Relaxed structures: CoCu2Al

Films of CoCu2Al with (11-20) faces were cut to different thicknesses. Each has the bulk's composition, and bare surfaces. The in-plane lattice was held at the bulk's, and all atoms relaxed.

CoCu2Al (R3m), spin-polarized, relaxed in PBEsol:
{"group": "R3m", "cell": {"a": 2.604, "c": 24.104}, "sites": [["Al", "3a", 0, 0, 0.0029], ["Co", "3a", 0, 0, 0.7491], ["Cu", "3a", 0, 0, 0.2496], ["Cu", "3a", 0, 0, 0.4985]]}

The (11-20) surface of CoCu2Al (R3m), 3.9 Å film, spin-polarized, relaxed in PBEsol:
12
Lattice="8.1741 0.0008 0 -0.8299 4.4329 0 0 0 15.604" pbc="T T F"
Al 7.676 2.163 6.32
Cu 1.822 1.164 6.576
Cu 3.3 4.429 6.621
Co 5.539 3.318 6.705
Al 0.015 0.006 7.802
Co 5.968 1.154 7.802
Cu 3.677 2.175 7.802
Cu 1.402 3.335 7.802
Co 5.539 3.318 8.899
Cu 1.822 1.164 9.028
Cu 3.3 4.429 8.983
Al 7.676 2.163 9.284

The (11-20) surface of CoCu2Al (R3m), 5.2 Å film, spin-polarized, relaxed in PBEsol:
16
Lattice="8.1741 0.0008 0 -0.8299 4.4329 0 0 0 16.906" pbc="T T F"
Al 7.675 2.2 6.309
Cu 1.835 1.162 6.642
Cu 3.31 4.419 6.677
Co 5.528 3.276 6.82
Al 8.162 0.031 7.728
Cu 1.386 3.333 7.696
Co 5.98 1.147 7.753
Cu 3.675 2.167 7.806
Cu 3.26 4.384 9.1
Cu 1.801 1.117 9.21
Al 7.747 2.248 9.178
Co 5.565 3.363 9.153
Co 5.943 1.06 10.086
Cu 3.725 2.203 10.229
Cu 1.42 3.378 10.264
Al 7.26 4.417 10.597

The (11-20) surface of CoCu2Al (R3m), 6.5 Å film, spin-polarized, relaxed in PBEsol:
20
Lattice="8.1741 0.0008 0 -0.8299 4.4329 0 0 0 18.2079" pbc="T T F"
Al 7.647 2.187 6.259
Cu 1.84 1.197 6.604
Cu 3.3 4.43 6.694
Co 5.503 3.286 6.813
Al 0.002 0.023 7.659
Co 5.973 1.128 7.807
Cu 1.401 3.338 7.753
Cu 3.681 2.166 7.852
Cu 1.819 1.099 9.104
Al 7.728 2.222 9.104
Co 5.579 3.336 9.104
Cu 3.295 4.388 9.104
Co 5.973 1.128 10.401
Cu 3.681 2.166 10.355
Al 0.002 0.023 10.549
Cu 1.401 3.338 10.455
Co 5.503 3.286 11.395
Cu 3.3 4.43 11.514
Cu 1.84 1.197 11.604
Al 7.647 2.187 11.949

The (11-20) surface of CoCu2Al (R3m), 7.8 Å film, spin-polarized, relaxed in PBEsol:
24
Lattice="8.1741 0.0008 0 -0.8299 4.4329 0 0 0 19.5099" pbc="T T F"
Al 7.64 2.186 6.279
Cu 1.851 1.189 6.637
Cu 4.143 0.003 6.719
Co 5.512 3.26 6.844
Al 8.165 0.023 7.655
Cu 1.395 3.341 7.73
Co 5.982 1.126 7.817
Cu 3.679 2.179 7.888
Al 7.709 2.234 9.063
Cu 3.291 4.408 9.132
Cu 1.824 1.1 9.157
Co 5.551 3.339 9.162
Co 5.966 1.123 10.348
Al 8.124 0.017 10.446
Cu 3.706 2.192 10.378
Cu 1.409 3.316 10.353
Cu 3.264 4.395 11.622
Co 5.567 3.342 11.693
Cu 1.81 1.124 11.78
Al 7.75 2.239 11.855
Co 5.927 1.044 12.666
Cu 3.728 2.22 12.791
Cu 1.436 3.405 12.873
Al 7.225 4.403 13.231
